Tetragonal Pt4BC from first principles

Pt4BC was built from Ni4BC (I422; itself made from Ta2B by substitution) by replacing Ni by Pt.

Method
PBEsol: plane-wave DFT (Quantum ESPRESSO), gave the structure
PET-OMat-S: machine-learned potential, relaxed for itself

Computing times, on virtual CPUs of a shared Intel Xeon server
Method | k-points | One run
PBEsol (Quantum ESPRESSO) | 12×12×12 | 54 s on 8 CPUs
TPSS (VASP) | 12×12×12 | not given
PET-OMat-S | n/a | under 1 s on 1 CPU
One run is the wall time to compute the 6-atom cell from scratch, at fixed geometry with those k-points, plus any analysis of its bands, orbitals and charges, which differs between methods.

A machine-learned potential finds that this structure, once disturbed, distorts and gains at least 267 meV per atom. The formation energy's elemental references include diamond-cubic C. The density of states is a broadened average over interpolated bands, and can be 20% or more from the value at the Fermi level itself.

Structure
The crystal is tetragonal (I4/mmm). Its primitive cell in extended XYZ format, in Å:
6
Lattice="-2.6601 2.6601 2.6834 2.6601 -2.6601 2.6834 2.6601 2.6601 -2.6834" pbc="T T T"
B 0 0 2.683
C 0 0 0
Pt 1.33 1.33 -1.342
Pt 1.33 -1.33 1.342
Pt 1.33 1.33 1.342
Pt -1.33 1.33 1.342

Stability
At 0 K, PET-OMat-S finds it unstable against strain. In PBEsol it is unstable against its elements.

Properties
Formation energy (eV/atom): PBEsol gives 0.450, PET-OMat-S gives 0.468
Volume per atom (Å³): PBEsol gives 12.66, PET-OMat-S gives 13.11
Density of states at E_F (states/eV per atom): PBEsol gives 0.31

It has no band gap in PBEsol, and the states at the Fermi level are mainly Pt d.